Relaxed structures: Na2CaO2

In Na2CaO2, every Na atom was replaced by Li or Cs. Each began in the structure of Na2CaO2, and the atoms and the lattice relaxed within its symmetry.

Na2CaO2 (P-3m1), relaxed in PBEsol (VASP):
{"group": "P-3m1", "cell": {"a": 3.602, "c": 6.076}, "sites": [["Ca", "1a", 0, 0, 0], ["Na", "2d", "1/3", "2/3", 0.3616], ["O", "2d", "1/3", "2/3", 0.7838]]}

Na2CaO2 (P-3m1), relaxed in WC (Quantum ESPRESSO):
{"group": "P-3m1", "cell": {"a": 3.603, "c": 6.115}, "sites": [["Ca", "1a", 0, 0, 0], ["Na", "2d", "1/3", "2/3", 0.3604], ["O", "2d", "1/3", "2/3", 0.7857]]}

Li2CaO2 (P-3m1), relaxed in r2SCAN (VASP):
{"group": "P-3m1", "cell": {"a": 3.331, "c": 5.438}, "sites": [["Ca", "1a", 0, 0, 0], ["Li", "2d", "1/3", "2/3", 0.3847], ["O", "2d", "1/3", "2/3", 0.742]]}

Li2CaO2 (P-3m1), relaxed in PBEsol (VASP):
{"group": "P-3m1", "cell": {"a": 3.323, "c": 5.424}, "sites": [["Ca", "1a", 0, 0, 0], ["Li", "2d", "1/3", "2/3", 0.3828], ["O", "2d", "1/3", "2/3", 0.7445]]}

Cs2CaO2 (P-3m1), relaxed in PBEsol (VASP):
{"group": "P-3m1", "cell": {"a": 3.674, "c": 9.919}, "sites": [["Ca", "1a", 0, 0, 0], ["Cs", "2d", "1/3", "2/3", 0.3012], ["O", "2d", "1/3", "2/3", 0.8698]]}

Cs2CaO2 (P-3m1), relaxed in WC (Quantum ESPRESSO):
{"group": "P-3m1", "cell": {"a": 3.661, "c": 9.9}, "sites": [["Ca", "1a", 0, 0, 0], ["Cs", "2d", "1/3", "2/3", 0.3011], ["O", "2d", "1/3", "2/3", 0.8693]]}
